Relaxed structures: CaMg4Au2

In CaMg4Au2, one Ca atom in 4 was replaced by Na or Sr. All runs used one cell of 28 atoms, in which the atoms and the lattice relaxed.

CaMg4Au2 (P42/mnm), relaxed in TM (VASP):
{"group": "P4_2/mnm", "cell": {"a": 8.209, "c": 4.471}, "sites": [["Au", "4f", 0.2213, 0.7787, 0.5], ["Ca", "2a", 0, 0, 0], ["Mg", "8i", 0.0909, 0.3403, 0.5]]}

CaMg4Au2 (P42/mnm), relaxed in HSE06 (our DFT code):
{"group": "P4_2/mnm", "cell": {"a": 8.34, "c": 4.484}, "sites": [["Au", "4f", 0.2222, 0.7778, 0.5], ["Ca", "2a", 0, 0, 0], ["Mg", "8i", 0.0891, 0.3376, 0.5]]}

Na substituting for Ca in CaMg4Au2 (P42/mnm), 1 in 4, relaxed in r2SCAN (our DFT code):
{"group": "Immm", "cell": {"a": 8.826, "b": 11.782, "c": 11.836}, "sites": [["Au", "4g", 0, 0.2874, 0], ["Au", "4h", 0, 0.2298, 0.5], ["Au", "8m", 0.2499, 0, 0.2275], ["Ca", "2b", 0, 0.5, 0.5], ["Ca", "4f", 0.2444, 0.5, 0], ["Mg", "8l", 0, 0.1244, 0.2928], ["Mg", "8l", 0, 0.3747, 0.2153], ["Mg", "16o", 0.2454, 0.2102, 0.1243], ["Na", "2a", 0, 0, 0]]}

Na substituting for Ca in CaMg4Au2 (P42/mnm), 1 in 4, relaxed in PBEsol (our DFT code):
{"group": "Immm", "cell": {"a": 8.814, "b": 11.727, "c": 11.78}, "sites": [["Au", "4g", 0, 0.2884, 0], ["Au", "4h", 0, 0.231, 0.5], ["Au", "8m", 0.2497, 0, 0.228], ["Ca", "2b", 0, 0.5, 0.5], ["Ca", "4f", 0.2434, 0.5, 0], ["Mg", "8l", 0, 0.1242, 0.2936], ["Mg", "8l", 0, 0.3749, 0.2158], ["Mg", "16o", 0.2449, 0.21, 0.1241], ["Na", "2a", 0, 0, 0]]}

Na substituting for Ca in CaMg4Au2 (P42/mnm), 1 in 4, relaxed in TM (VASP):
{"group": "Immm", "cell": {"a": 8.875, "b": 11.642, "c": 11.673}, "sites": [["Au", "4g", 0, 0.2874, 0], ["Au", "4h", 0, 0.2264, 0.5], ["Au", "8m", 0.2497, 0.5, 0.275], ["Ca", "2b", 0, 0.5, 0.5], ["Ca", "4f", 0.2461, 0.5, 0], ["Mg", "8l", 0, 0.1244, 0.2883], ["Mg", "8l", 0, 0.3746, 0.2177], ["Mg", "16o", 0.2465, 0.2137, 0.1245], ["Na", "2a", 0, 0, 0]]}

Na substituting for Ca in CaMg4Au2 (P42/mnm), 1 in 4, relaxed in HSE06 (our DFT code):
{"group": "Immm", "cell": {"a": 8.87, "b": 11.854, "c": 11.899}, "sites": [["Au", "4g", 0, 0.2873, 0], ["Au", "4h", 0, 0.2282, 0.5], ["Au", "8m", 0.2499, 0.5, 0.2737], ["Ca", "2b", 0, 0.5, 0.5], ["Ca", "4f", 0.2461, 0.5, 0], ["Mg", "8l", 0, 0.1243, 0.2917], ["Mg", "8l", 0, 0.3749, 0.2152], ["Mg", "16o", 0.2458, 0.2107, 0.1241], ["Na", "2a", 0, 0, 0]]}

Sr substituting for Ca in CaMg4Au2 (P42/mnm), 1 in 4, relaxed in r2SCAN (our DFT code):
{"group": "Immm", "cell": {"a": 8.931, "b": 11.75, "c": 11.816}, "sites": [["Au", "4g", 0, 0.2827, 0], ["Au", "4h", 0, 0.2239, 0.5], ["Au", "8m", 0.2499, 0.5, 0.2757], ["Ca", "2b", 0, 0.5, 0.5], ["Ca", "4f", 0.2484, 0.5, 0], ["Mg", "8l", 0, 0.1243, 0.2898], ["Mg", "8l", 0, 0.3754, 0.2139], ["Mg", "16o", 0.2499, 0.2141, 0.1248], ["Sr", "2a", 0, 0, 0]]}

Sr substituting for Ca in CaMg4Au2 (P42/mnm), 1 in 4, relaxed in PBEsol (our DFT code):
{"group": "Immm", "cell": {"a": 8.922, "b": 11.683, "c": 11.746}, "sites": [["Au", "4g", 0, 0.2827, 0], ["Au", "4h", 0, 0.2246, 0.5], ["Au", "8m", 0.25, 0, 0.2245], ["Ca", "2b", 0, 0.5, 0.5], ["Ca", "4f", 0.248, 0.5, 0], ["Mg", "8l", 0, 0.1242, 0.2898], ["Mg", "8l", 0, 0.3756, 0.2143], ["Mg", "16o", 0.2496, 0.214, 0.1246], ["Sr", "2a", 0, 0, 0]]}

Sr substituting for Ca in CaMg4Au2 (P42/mnm), 1 in 4, relaxed in TM (VASP):
{"group": "Immm", "cell": {"a": 8.952, "b": 11.622, "c": 11.703}, "sites": [["Au", "4g", 0, 0.2846, 0], ["Au", "4h", 0, 0.2225, 0.5], ["Au", "8m", 0.2499, 0.5, 0.2767], ["Ca", "2b", 0, 0.5, 0.5], ["Ca", "4f", 0.2491, 0.5, 0], ["Mg", "8l", 0, 0.1246, 0.2875], ["Mg", "8l", 0, 0.375, 0.2166], ["Mg", "16o", 0.2496, 0.2164, 0.125], ["Sr", "2a", 0, 0, 0]]}

Sr substituting for Ca in CaMg4Au2 (P42/mnm), 1 in 4, relaxed in HSE06 (our DFT code):
{"group": "Immm", "cell": {"a": 8.989, "b": 11.806, "c": 11.875}, "sites": [["Au", "4g", 0, 0.2827, 0], ["Au", "4h", 0, 0.223, 0.5], ["Au", "8m", 0.2497, 0.5, 0.276], ["Ca", "2b", 0, 0.5, 0.5], ["Ca", "4f", 0.2491, 0.5, 0], ["Mg", "8l", 0, 0.1242, 0.289], ["Mg", "8l", 0, 0.3755, 0.2142], ["Mg", "16o", 0.25, 0.2856, 0.3754], ["Sr", "2a", 0, 0, 0]]}
